Relaxed structures from a DFT study of Fe on W's site in WS2 (P63/mmc)

They can include metastable forms and reference structures, such as a clean host or a free molecule. Learned potentials proposed many of the starting structures, and made any amorphous part.

A periodic cell (FeS36W17, charge -2, atomic moments summing to 3.8 μB), relaxed in r2SCAN+rVV10:
54
Lattice="9.5115 0 0 4.7557 8.2372 0 0 0 12.4942" pbc="T T T"
S 4.768 0.913 1.537
S 11.095 6.427 1.542
S 1.557 0.927 1.609
S 7.98 0.943 1.625
S 3.157 3.659 1.569
S 6.35 3.669 1.568
S 9.507 3.665 1.595
S 4.764 6.398 1.567
S 7.938 6.426 1.554
Fe 9.492 1.708 3.128
W 3.197 1.819 3.119
W 6.306 1.836 3.124
W 4.75 4.567 3.121
W 7.92 4.608 3.118
W 11.093 4.612 3.119
W 6.355 7.293 3.122
W 9.514 7.33 3.12
W 12.67 7.285 3.12
S 1.552 0.927 4.627
S 7.976 0.943 4.62
S 9.509 3.657 4.642
S 4.762 0.911 4.704
S 3.156 3.659 4.671
S 6.351 3.671 4.673
S 4.763 6.398 4.676
S 7.939 6.423 4.686
S 11.096 6.426 4.698
S 3.169 1.833 7.805
S 6.341 1.831 7.805
S 9.511 1.834 7.805
S 4.755 4.578 7.805
S 7.927 4.577 7.804
S 11.094 4.577 7.803
S 6.339 7.324 7.806
S 9.511 7.324 7.805
S 12.681 7.325 7.805
W 1.59 0.922 9.366
W 4.76 0.922 9.367
W 7.932 0.923 9.367
W 3.174 3.668 9.367
W 6.346 3.666 9.367
W 9.516 3.669 9.368
W 4.759 6.414 9.367
W 7.931 6.412 9.367
W 11.101 6.412 9.367
S 3.169 1.832 10.929
S 6.342 1.83 10.93
S 9.512 1.833 10.929
S 4.755 4.577 10.928
S 7.926 4.577 10.929
S 11.095 4.577 10.93
S 6.34 7.325 10.928
S 9.512 7.323 10.928
S 12.681 7.325 10.929

A periodic cell (FeS36W17), relaxed in r2SCAN+rVV10:
54
Lattice="9.5115 0 0 4.7557 8.2372 0 0 0 12.4942" pbc="T T T"
S 4.757 6.331 1.542
S 7.925 6.433 1.545
S 11.096 6.435 1.545
S 4.754 0.923 1.565
S 3.145 3.631 1.571
S 6.375 3.634 1.573
S 9.511 3.697 1.591
S 1.423 0.953 1.686
S 8.096 0.957 1.688
W 3.149 1.809 3.124
W 6.355 1.808 3.124
Fe 9.513 2.071 3.124
W 4.754 4.53 3.123
W 7.947 4.622 3.124
W 11.076 4.612 3.123
W 6.29 7.221 3.123
W 12.722 7.226 3.122
W 9.507 7.339 3.123
S 1.426 0.951 4.564
S 8.095 0.955 4.558
S 4.755 0.922 4.682
S 3.146 3.631 4.676
S 6.374 3.633 4.674
S 9.512 3.699 4.657
S 4.756 6.331 4.703
S 7.926 6.434 4.702
S 11.098 6.435 4.7
S 3.168 1.825 7.808
S 6.342 1.824 7.808
S 9.511 1.828 7.81
S 4.755 4.568 7.812
S 7.925 4.572 7.811
S 11.096 4.572 7.81
S 6.339 7.319 7.81
S 9.511 7.319 7.812
S 12.683 7.319 7.809
W 1.587 0.916 9.37
W 4.759 0.916 9.37
W 7.932 0.916 9.37
W 3.173 3.658 9.37
W 6.346 3.658 9.37
W 9.515 3.661 9.37
W 4.76 6.406 9.37
W 7.929 6.408 9.37
W 11.102 6.408 9.37
S 3.168 1.825 10.932
S 6.342 1.824 10.932
S 9.511 1.827 10.93
S 4.755 4.568 10.929
S 7.926 4.572 10.929
S 11.096 4.572 10.929
S 6.339 7.319 10.931
S 9.512 7.319 10.929
S 12.683 7.318 10.931

A periodic cell (FeS36W17, atomic moments summing to 2 μB), relaxed in r2SCAN+rVV10:
54
Lattice="9.5115 0 0 4.7557 8.2372 0 0 0 12.4942" pbc="T T T"
S 7.937 6.415 1.547
S 11.097 6.425 1.548
S 1.529 0.928 1.629
S 4.772 0.915 1.553
S 3.142 3.649 1.567
S 9.494 3.608 1.631
S 6.326 3.669 1.556
S 4.753 6.392 1.554
S 8.067 0.995 1.671
W 3.174 1.806 3.119
W 6.323 1.859 3.121
Fe 9.61 1.886 3.119
W 4.734 4.565 3.119
W 7.88 4.6 3.12
W 11.073 4.598 3.119
W 6.338 7.27 3.118
W 9.516 7.325 3.119
W 12.694 7.288 3.118
S 1.529 0.927 4.609
S 8.068 0.995 4.567
S 9.494 3.608 4.607
S 4.77 0.914 4.687
S 3.142 3.649 4.672
S 6.326 3.67 4.684
S 4.753 6.392 4.682
S 7.937 6.416 4.691
S 11.099 6.425 4.689
S 3.167 1.828 7.81
S 6.339 1.828 7.81
S 9.509 1.829 7.811
S 4.752 4.574 7.811
S 7.923 4.574 7.81
S 11.093 4.574 7.809
S 6.338 7.321 7.81
S 9.509 7.321 7.811
S 12.679 7.321 7.809
W 1.587 0.919 9.368
W 4.759 0.919 9.368
W 7.93 0.919 9.368
W 3.172 3.664 9.368
W 6.344 3.664 9.368
W 9.514 3.663 9.368
W 4.758 6.411 9.368
W 7.929 6.41 9.368
W 11.1 6.41 9.368
S 3.167 1.828 10.927
S 6.339 1.828 10.927
S 9.509 1.829 10.925
S 4.751 4.574 10.925
S 7.924 4.574 10.926
S 11.093 4.574 10.927
S 6.338 7.321 10.927
S 9.509 7.32 10.926
S 12.679 7.321 10.927

A periodic cell (FeS36W17, charge +2), relaxed in r2SCAN+rVV10:
54
Lattice="9.5115 0 0 4.7557 8.2372 0 0 0 12.4942" pbc="T T T"
S 7.937 6.413 1.546
S 1.509 0.943 1.64
S 4.758 0.915 1.566
S 8.025 0.967 1.648
S 9.503 3.6 1.627
S 3.163 3.652 1.565
S 6.346 3.657 1.563
S 4.759 6.405 1.56
S 11.094 6.413 1.558
W 3.167 1.824 3.128
W 6.334 1.831 3.128
Fe 9.527 1.858 3.126
W 4.749 4.568 3.124
W 7.909 4.594 3.124
W 11.092 4.58 3.121
W 6.346 7.285 3.123
W 9.509 7.321 3.125
W 12.681 7.302 3.121
S 1.512 0.946 4.619
S 8.026 0.963 4.601
S 9.505 3.598 4.613
S 4.758 0.914 4.688
S 3.16 3.66 4.683
S 6.348 3.66 4.687
S 4.756 6.404 4.687
S 7.936 6.414 4.702
S 11.096 6.413 4.687
S 3.169 1.826 7.816
S 6.338 1.825 7.816
S 9.51 1.829 7.818
S 4.753 4.575 7.818
S 7.926 4.574 7.815
S 11.093 4.574 7.814
S 6.34 7.32 7.815
S 9.508 7.321 7.816
S 12.68 7.321 7.814
W 1.59 0.92 9.371
W 4.76 0.919 9.373
W 7.931 0.92 9.37
W 3.175 3.665 9.37
W 6.348 3.665 9.368
W 9.516 3.666 9.369
W 4.76 6.414 9.372
W 7.931 6.412 9.371
W 11.101 6.412 9.368
S 3.166 1.829 10.927
S 6.34 1.829 10.926
S 9.509 1.83 10.923
S 4.754 4.575 10.922
S 7.924 4.576 10.925
S 11.093 4.577 10.924
S 6.339 7.324 10.926
S 9.509 7.319 10.925
S 12.677 7.323 10.924

A periodic cell (FeS36W17, charge -4), relaxed in r2SCAN+rVV10:
54
Lattice="9.5115 0 0 4.7557 8.2372 0 0 0 12.4942" pbc="T T T"
S 1.686 0.865 1.482
S 4.766 0.91 1.523
S 7.883 0.945 1.535
S 3.121 3.704 1.608
S 6.349 3.735 1.597
S 4.758 6.427 1.562
S 7.987 6.357 1.577
S 11.076 6.379 1.573
S 9.503 3.411 1.902
Fe 9.576 1.298 2.888
W 3.219 1.841 3.107
W 6.249 1.9 3.112
W 4.737 4.61 3.139
W 6.418 7.345 3.078
W 9.529 7.332 3.141
W 12.633 7.37 3.09
W 7.893 4.621 3.234
W 11.079 4.639 3.229
S 1.523 0.986 4.544
S 8.037 1.085 4.496
S 4.764 6.489 4.646
S 4.758 0.925 4.714
S 3.165 3.673 4.703
S 6.298 3.703 4.719
S 7.923 6.498 4.72
S 11.138 6.503 4.727
S 9.493 3.873 4.892
S 3.162 1.848 7.815
S 6.351 1.837 7.802
S 9.502 1.843 7.803
S 4.757 4.598 7.809
S 7.913 4.575 7.797
S 11.096 4.582 7.782
S 6.347 7.335 7.816
S 9.51 7.336 7.815
S 12.675 7.327 7.798
W 1.583 0.939 9.375
W 7.922 0.918 9.376
W 4.773 0.951 9.376
W 3.159 3.689 9.373
W 6.348 3.654 9.377
W 9.515 3.687 9.367
W 4.756 6.436 9.377
W 7.931 6.392 9.371
W 11.102 6.391 9.37
S 9.504 1.844 10.938
S 3.163 1.851 10.934
S 4.756 4.595 10.937
S 7.919 4.574 10.946
S 6.352 7.336 10.939
S 9.511 7.329 10.925
S 12.671 7.327 10.949
S 6.356 1.838 10.952
S 11.092 4.584 10.954

A periodic cell (FeS36W17, charge -4, atomic moments summing to 3.8 μB), relaxed in r2SCAN+rVV10:
54
Lattice="9.5115 0 0 4.7557 8.2372 0 0 0 12.4942" pbc="T T T"
S 4.763 0.914 1.538
S 11.098 6.421 1.544
S 1.603 0.906 1.567
S 7.915 0.911 1.564
S 3.163 3.659 1.569
S 6.346 3.667 1.567
S 9.512 3.69 1.561
S 4.761 6.411 1.57
S 7.936 6.417 1.561
W 3.204 1.815 3.12
W 6.304 1.827 3.119
Fe 9.509 1.83 3.118
W 4.752 4.574 3.12
W 7.923 4.6 3.118
W 11.097 4.612 3.119
W 6.358 7.306 3.122
W 9.516 7.328 3.12
W 12.663 7.295 3.121
S 1.607 0.904 4.677
S 4.765 0.913 4.702
S 7.916 0.91 4.675
S 3.163 3.659 4.67
S 6.348 3.667 4.669
S 9.511 3.685 4.673
S 4.761 6.409 4.673
S 7.937 6.414 4.679
S 11.097 6.418 4.696
S 3.158 1.837 7.811
S 6.348 1.824 7.801
S 9.536 1.846 7.825
S 4.756 4.574 7.802
S 7.903 4.581 7.788
S 11.103 4.59 7.797
S 6.336 7.287 7.77
S 9.511 7.328 7.805
S 12.679 7.331 7.803
W 1.611 0.831 9.367
W 4.759 0.929 9.368
W 7.936 0.922 9.367
W 3.168 3.685 9.367
W 6.344 3.654 9.367
W 9.506 3.73 9.368
W 4.765 6.408 9.368
W 7.902 6.396 9.368
W 11.104 6.402 9.367
S 3.158 1.837 10.925
S 6.349 1.824 10.935
S 9.537 1.845 10.909
S 4.757 4.572 10.933
S 7.903 4.58 10.946
S 11.104 4.59 10.938
S 9.512 7.327 10.93
S 12.679 7.33 10.932
S 6.337 7.287 10.966

A periodic cell (FeS36W17, charge -3, atomic moments summing to 4.6 μB), relaxed in r2SCAN+rVV10:
54
Lattice="9.5115 0 0 4.7557 8.2372 0 0 0 12.4942" pbc="T T T"
S 4.762 0.913 1.539
S 11.097 6.424 1.544
S 1.586 0.916 1.589
S 7.931 0.922 1.583
S 3.162 3.658 1.571
S 6.347 3.668 1.566
S 9.511 3.68 1.573
S 4.763 6.414 1.575
S 7.937 6.42 1.558
W 3.202 1.813 3.123
W 6.303 1.827 3.117
Fe 9.502 1.821 3.118
W 4.751 4.574 3.12
W 7.924 4.604 3.115
W 11.093 4.61 3.116
W 6.362 7.304 3.125
W 9.515 7.326 3.12
W 12.66 7.293 3.125
S 1.598 0.909 4.667
S 4.768 0.911 4.701
S 7.931 0.917 4.658
S 3.161 3.66 4.669
S 6.351 3.668 4.667
S 9.511 3.665 4.653
S 4.762 6.41 4.674
S 7.94 6.414 4.683
S 11.094 6.416 4.697
S 3.169 1.829 7.8
S 6.342 1.825 7.799
S 9.512 1.833 7.804
S 4.756 4.577 7.805
S 7.926 4.575 7.803
S 11.095 4.575 7.801
S 6.339 7.322 7.802
S 9.511 7.324 7.803
S 12.678 7.327 7.797
W 1.592 0.916 9.366
W 4.76 0.922 9.368
W 7.93 0.918 9.367
W 3.173 3.663 9.367
W 6.347 3.658 9.367
W 9.515 3.669 9.368
W 4.756 6.416 9.367
W 7.928 6.41 9.367
W 11.103 6.41 9.366
S 3.167 1.828 10.935
S 6.344 1.824 10.938
S 9.513 1.831 10.93
S 4.757 4.576 10.929
S 7.924 4.574 10.931
S 11.096 4.576 10.932
S 6.34 7.323 10.933
S 9.512 7.321 10.931
S 12.678 7.326 10.934

A periodic cell (FeS36W17, charge -1, atomic moments summing to 2.9 μB), relaxed in r2SCAN+rVV10:
54
Lattice="9.5115 0 0 4.7557 8.2372 0 0 0 12.4942" pbc="T T T"
S 4.762 0.911 1.541
S 7.949 6.406 1.548
S 1.585 0.922 1.601
S 7.947 0.939 1.606
S 9.499 3.612 1.615
S 3.168 3.676 1.563
S 6.34 3.681 1.56
S 4.764 6.436 1.571
S 11.086 6.4 1.552
Fe 9.508 1.611 3.106
W 3.202 1.845 3.119
W 6.302 1.854 3.12
W 4.752 4.59 3.12
W 7.904 4.591 3.127
W 11.103 4.581 3.127
W 6.394 7.321 3.117
W 9.513 7.317 3.12
W 12.645 7.319 3.116
S 1.577 0.927 4.63
S 7.956 0.946 4.619
S 4.761 0.91 4.697
S 9.5 3.639 4.653
S 3.171 3.674 4.681
S 6.337 3.679 4.684
S 4.764 6.44 4.665
S 7.945 6.414 4.694
S 11.091 6.408 4.689
S 3.169 1.835 7.806
S 6.341 1.835 7.806
S 9.511 1.835 7.806
S 4.755 4.581 7.807
S 7.926 4.579 7.805
S 11.095 4.579 7.804
S 6.34 7.326 7.807
S 9.512 7.326 7.807
S 12.681 7.327 7.806
W 1.588 0.923 9.367
W 4.76 0.924 9.368
W 7.931 0.924 9.367
W 3.172 3.669 9.367
W 6.345 3.67 9.367
W 9.515 3.668 9.367
W 4.759 6.415 9.367
W 7.93 6.413 9.367
W 11.101 6.413 9.367
S 3.169 1.834 10.928
S 6.342 1.834 10.928
S 9.511 1.834 10.929
S 4.755 4.58 10.928
S 7.927 4.578 10.929
S 11.095 4.578 10.93
S 6.341 7.326 10.928
S 9.512 7.324 10.927
S 12.681 7.326 10.929

A periodic cell (FeS36W17, charge -1, atomic moments summing to 4.7 μB), relaxed in r2SCAN+rVV10:
54
Lattice="9.5115 0 0 4.7557 8.2372 0 0 0 12.4942" pbc="T T T"
S 4.77 0.91 1.543
S 11.096 6.427 1.543
S 1.569 0.923 1.606
S 7.97 0.937 1.62
S 3.154 3.661 1.57
S 6.351 3.673 1.568
S 9.506 3.67 1.594
S 4.764 6.392 1.561
S 7.936 6.423 1.557
Fe 9.488 1.689 3.118
W 3.206 1.824 3.117
W 6.305 1.847 3.123
W 4.746 4.564 3.12
W 7.927 4.605 3.121
W 11.084 4.616 3.121
W 6.349 7.291 3.12
W 9.514 7.326 3.119
W 12.68 7.282 3.117
S 1.56 0.924 4.623
S 7.968 0.939 4.62
S 4.765 0.909 4.697
S 3.153 3.66 4.669
S 6.351 3.675 4.675
S 9.509 3.675 4.652
S 4.763 6.393 4.678
S 7.936 6.424 4.683
S 11.098 6.43 4.695
S 3.17 1.832 7.806
S 6.342 1.832 7.806
S 9.511 1.833 7.806
S 4.755 4.577 7.807
S 7.927 4.578 7.806
S 11.095 4.578 7.805
S 6.34 7.324 7.807
S 9.512 7.324 7.808
S 12.683 7.325 7.806
W 1.588 0.922 9.367
W 4.76 0.922 9.368
W 7.932 0.922 9.368
W 3.173 3.667 9.368
W 6.346 3.667 9.368
W 9.515 3.667 9.368
W 4.76 6.413 9.368
W 7.93 6.412 9.368
W 11.101 6.412 9.367
S 3.169 1.833 10.929
S 6.342 1.833 10.929
S 9.511 1.833 10.929
S 4.755 4.578 10.929
S 7.926 4.578 10.929
S 11.095 4.579 10.93
S 6.34 7.325 10.928
S 9.512 7.324 10.928
S 12.682 7.326 10.929

A periodic cell (FeS36W17, charge +1, atomic moments summing to 1 μB), relaxed in r2SCAN+rVV10:
54
Lattice="9.5115 0 0 4.7557 8.2372 0 0 0 12.4942" pbc="T T T"
S 7.933 6.422 1.545
S 4.757 0.919 1.566
S 3.158 3.644 1.566
S 6.361 3.648 1.565
S 9.506 3.645 1.609
S 4.756 6.372 1.55
S 11.095 6.422 1.554
S 1.466 0.953 1.664
S 8.052 0.964 1.663
W 3.158 1.818 3.124
W 6.345 1.823 3.124
Fe 9.512 1.959 3.123
W 4.752 4.549 3.123
W 7.927 4.605 3.123
W 11.086 4.589 3.122
W 6.321 7.256 3.123
W 9.507 7.329 3.123
W 12.7 7.268 3.121
S 1.467 0.951 4.586
S 8.052 0.962 4.583
S 9.507 3.645 4.634
S 4.758 0.918 4.682
S 3.157 3.645 4.68
S 6.362 3.649 4.681
S 4.756 6.371 4.694
S 7.934 6.421 4.701
S 11.096 6.421 4.69
S 3.168 1.826 7.813
S 6.34 1.826 7.813
S 9.511 1.828 7.815
S 4.755 4.572 7.815
S 7.926 4.574 7.813
S 11.095 4.573 7.813
S 6.34 7.321 7.814
S 9.51 7.321 7.814
S 12.681 7.32 7.813
W 1.59 0.918 9.371
W 4.761 0.918 9.371
W 7.932 0.918 9.371
W 3.175 3.663 9.371
W 6.347 3.662 9.37
W 9.516 3.664 9.37
W 4.761 6.41 9.371
W 7.931 6.41 9.371
W 11.102 6.41 9.37
S 3.168 1.827 10.929
S 6.341 1.827 10.928
S 9.51 1.829 10.926
S 4.755 4.572 10.926
S 7.926 4.574 10.927
S 11.095 4.574 10.927
S 6.34 7.321 10.928
S 9.511 7.319 10.927
S 12.68 7.32 10.928

A periodic cell (FeS36W17, atomic moments summing to 2 μB), relaxed in r2SCAN+rVV10:
54
Lattice="9.5115 0 0 4.7557 8.2372 0 0 0 12.4942" pbc="T T T"
S 1.603 0.893 1.524
S 4.771 0.925 1.52
S 3.126 3.672 1.539
S 6.322 3.691 1.529
S 4.747 6.427 1.525
S 7.944 6.4 1.516
S 11.087 6.419 1.525
S 7.994 0.973 1.576
S 9.489 3.588 1.628
Fe 9.593 1.665 3.025
W 3.169 1.818 3.083
W 6.321 1.88 3.087
W 4.726 4.59 3.087
W 7.875 4.598 3.119
W 11.048 4.6 3.103
W 6.376 7.32 3.067
W 9.511 7.33 3.087
W 12.662 7.342 3.078
S 1.573 0.925 4.59
S 4.767 0.925 4.648
S 8.013 0.993 4.561
S 3.133 3.666 4.64
S 4.75 6.442 4.628
S 6.305 3.686 4.664
S 9.476 3.712 4.67
S 7.927 6.44 4.664
S 11.097 6.441 4.65
S 3.173 1.824 7.779
S 6.345 1.825 7.778
S 9.515 1.825 7.779
S 4.756 4.571 7.781
S 7.928 4.571 7.779
S 11.099 4.571 7.778
S 6.343 7.317 7.78
S 9.515 7.317 7.78
S 12.685 7.318 7.778
W 1.592 0.914 9.34
W 4.764 0.914 9.339
W 7.935 0.914 9.339
W 3.176 3.659 9.339
W 6.348 3.66 9.339
W 9.519 3.66 9.337
W 4.762 6.406 9.34
W 7.934 6.404 9.339
W 11.105 6.404 9.339
S 3.174 1.824 10.899
S 6.345 1.825 10.899
S 9.515 1.826 10.898
S 4.757 4.57 10.898
S 7.931 4.569 10.899
S 11.097 4.57 10.9
S 6.344 7.315 10.899
S 9.515 7.315 10.898
S 12.684 7.317 10.9

A periodic cell (FeS36W17), relaxed in r2SCAN+rVV10:
54
Lattice="9.5115 0 0 4.7557 8.2372 0 0 0 12.4942" pbc="T T T"
S 4.775 0.916 1.513
S 3.129 3.671 1.537
S 6.275 3.71 1.512
S 7.943 6.409 1.51
S 11.093 6.417 1.53
S 4.743 6.463 1.54
S 1.608 0.913 1.562
S 9.461 3.527 1.648
S 8.04 1.05 1.657
Fe 9.71 1.733 3.092
W 3.188 1.812 3.091
W 6.274 1.919 3.092
W 4.714 4.609 3.09
W 7.812 4.6 3.091
W 11.065 4.583 3.091
W 6.388 7.324 3.091
W 9.517 7.322 3.091
W 12.664 7.352 3.091
S 8.04 1.049 4.526
S 9.461 3.526 4.532
S 1.608 0.912 4.62
S 3.129 3.671 4.644
S 4.743 6.462 4.641
S 4.774 0.914 4.67
S 6.276 3.711 4.67
S 7.943 6.408 4.671
S 11.093 6.416 4.652
S 3.172 1.823 7.775
S 6.343 1.824 7.774
S 9.513 1.823 7.775
S 4.753 4.571 7.776
S 7.928 4.567 7.774
S 11.095 4.569 7.773
S 6.342 7.315 7.776
S 9.514 7.316 7.776
S 12.681 7.317 7.773
W 1.59 0.912 9.335
W 4.762 0.913 9.335
W 7.933 0.913 9.334
W 3.173 3.658 9.334
W 6.346 3.659 9.334
W 9.517 3.656 9.334
W 4.759 6.406 9.334
W 7.932 6.403 9.334
W 11.102 6.403 9.335
S 3.171 1.823 10.895
S 6.343 1.824 10.895
S 9.513 1.822 10.894
S 4.753 4.571 10.892
S 7.928 4.567 10.895
S 11.095 4.568 10.896
S 6.342 7.314 10.894
S 9.514 7.314 10.893
S 12.682 7.317 10.896

A periodic cell (FeS36W17, atomic moments summing to 3.8 μB), relaxed in r2SCAN+rVV10:
54
Lattice="9.5115 0 0 4.7557 8.2372 0 0 0 12.4942" pbc="T T T"
S 4.759 0.918 1.513
S 3.158 3.688 1.536
S 6.337 3.697 1.532
S 4.76 6.442 1.536
S 7.946 6.411 1.52
S 11.077 6.406 1.522
S 1.588 0.928 1.567
S 7.932 0.944 1.571
S 9.494 3.605 1.603
Fe 9.491 1.622 3.053
W 3.204 1.859 3.085
W 6.291 1.872 3.086
W 4.742 4.598 3.089
W 7.902 4.601 3.103
W 11.09 4.594 3.102
W 6.387 7.331 3.08
W 9.506 7.324 3.089
W 12.641 7.325 3.08
S 1.57 0.942 4.586
S 7.953 0.961 4.572
S 3.164 3.686 4.648
S 9.494 3.663 4.635
S 4.758 6.452 4.628
S 4.757 0.92 4.659
S 6.329 3.694 4.653
S 7.937 6.43 4.662
S 11.087 6.426 4.657
S 3.175 1.825 7.779
S 6.346 1.825 7.778
S 9.516 1.824 7.778
S 4.76 4.572 7.779
S 7.932 4.57 7.777
S 11.101 4.57 7.777
S 6.346 7.317 7.779
S 9.517 7.317 7.779
S 12.687 7.317 7.778
W 1.594 0.915 9.338
W 4.765 0.915 9.338
W 7.937 0.915 9.338
W 3.179 3.661 9.338
W 6.351 3.661 9.338
W 9.521 3.66 9.337
W 4.765 6.407 9.338
W 7.936 6.405 9.337
W 11.106 6.405 9.338
S 3.174 1.827 10.898
S 6.346 1.826 10.898
S 9.516 1.826 10.898
S 4.759 4.572 10.896
S 7.932 4.571 10.898
S 11.099 4.571 10.898
S 6.346 7.318 10.897
S 9.516 7.316 10.896
S 12.686 7.318 10.898

A periodic cell (FeS76W37, charge +1, atomic moments summing to 1 μB), relaxed in r2SCAN+rVV10:
114
Lattice="-11.0967 -8.2372 0 -12.6819 5.4914 0 -6.341 0 -12.4942" pbc="T T T"
S -23.777 -4.576 -10.931
S -20.596 -4.584 -10.93
S -17.438 -4.587 -10.885
S -14.282 -4.585 -10.928
S -25.38 -1.836 -10.934
S -22.204 -1.835 -10.934
S -19.023 -1.815 -10.935
S -15.849 -1.813 -10.936
S -12.678 -1.832 -10.933
S -9.509 -1.832 -10.943
S -23.785 0.914 -10.935
S -20.617 0.907 -10.935
S -17.436 0.918 -10.936
S -14.26 0.921 -10.933
S -11.081 0.91 -10.935
S -19.025 3.635 -10.944
S -15.856 3.664 -10.941
S -15.963 -7.279 -10.844
S -7.809 0.962 -10.839
W -14.277 -6.42 -9.371
Fe -17.434 -6.282 -9.371
W -25.374 -3.663 -9.371
W -22.188 -3.663 -9.371
W -12.688 -3.665 -9.371
W -19.018 -3.634 -9.371
W -15.861 -3.632 -9.371
W -7.914 -0.961 -9.371
W -23.79 -0.914 -9.371
W -20.621 -0.918 -9.371
W -17.433 -0.905 -9.371
W -14.255 -0.912 -9.371
W -11.083 -0.918 -9.371
W -22.198 1.827 -9.371
W -19.027 1.823 -9.371
W -15.847 1.83 -9.371
W -12.67 1.833 -9.371
W -9.501 1.82 -9.371
W -17.454 4.53 -9.37
S -15.963 -7.279 -7.897
S -17.438 -4.588 -7.857
S -7.81 0.961 -7.904
S -20.595 -4.584 -7.812
S -14.281 -4.584 -7.814
S -11.102 -4.577 -7.808
S -25.38 -1.836 -7.808
S -22.203 -1.835 -7.808
S -19.023 -1.815 -7.807
S -15.849 -1.814 -7.806
S -12.678 -1.832 -7.809
S -9.509 -1.832 -7.799
S -20.617 0.907 -7.807
S -17.435 0.918 -7.806
S -14.259 0.921 -7.808
S -11.08 0.909 -7.808
S -19.025 3.636 -7.798
S -15.855 3.664 -7.801
S -12.68 3.661 -7.811
S -17.436 -6.406 -4.681
S -14.268 -6.407 -4.686
S -11.097 -6.406 -4.689
S -22.192 -3.661 -4.686
S -19.02 -3.661 -4.685
S -15.853 -3.661 -4.684
S -12.683 -3.661 -4.686
S -9.51 -3.66 -4.686
S -20.607 -0.914 -4.686
S -17.437 -0.915 -4.684
S -14.267 -0.915 -4.685
S -11.096 -0.914 -4.685
S -7.925 -0.912 -4.686
S -4.755 -0.913 -4.685
S -19.022 1.831 -4.684
S -15.852 1.832 -4.684
S -12.681 1.831 -4.685
S -9.508 1.83 -4.686
S -14.266 4.577 -4.685
W -12.682 -7.321 -3.126
W -20.608 -4.576 -3.124
W -17.437 -4.577 -3.121
W -14.267 -4.577 -3.124
W -11.097 -4.576 -3.127
W -7.927 -4.577 -3.124
W -22.194 -1.83 -3.127
W -19.023 -1.83 -3.124
W -15.852 -1.831 -3.123
W -12.682 -1.83 -3.125
W -9.511 -1.83 -3.125
W -6.341 -1.83 -3.124
W -17.438 0.916 -3.123
W -14.267 0.915 -3.124
W -11.096 0.916 -3.124
W -7.925 0.916 -3.121
W -4.755 0.916 -3.121
W -15.852 3.662 -3.123
W -12.682 3.662 -3.123
S -14.264 -6.407 -1.561
S -11.096 -6.405 -1.567
S -22.192 -3.658 -1.563
S -19.022 -3.66 -1.562
S -15.85 -3.661 -1.562
S -12.68 -3.66 -1.563
S -9.512 -3.661 -1.563
S -6.341 -3.661 -1.562
S -20.61 -0.916 -1.562
S -17.437 -0.914 -1.562
S -14.266 -0.915 -1.563
S -11.096 -0.915 -1.564
S -7.926 -0.915 -1.562
S -4.755 -0.915 -1.562
S -15.851 1.831 -1.562
S -12.681 1.831 -1.563
S -9.511 1.832 -1.562
S -6.339 1.831 -1.559
S -14.266 4.579 -1.562
